Relaxed structures: SrTiO3

In SrTiO3, every Sr atom was replaced by Ca, Ba or Pb. Each began in the structure of SrTiO3, and the atoms and the lattice relaxed within its symmetry.

CaTiO3 (Pm-3m), held on the lattice of SrTiO3, relaxed in PBE (GPAW):
{"group": "Pm-3m", "cell": {"a": 3.942}, "sites": [["Ca", "1a", 0, 0, 0], ["O", "3c", 0, 0.5, 0.5], ["Ti", "1b", 0.5, 0.5, 0.5]]}
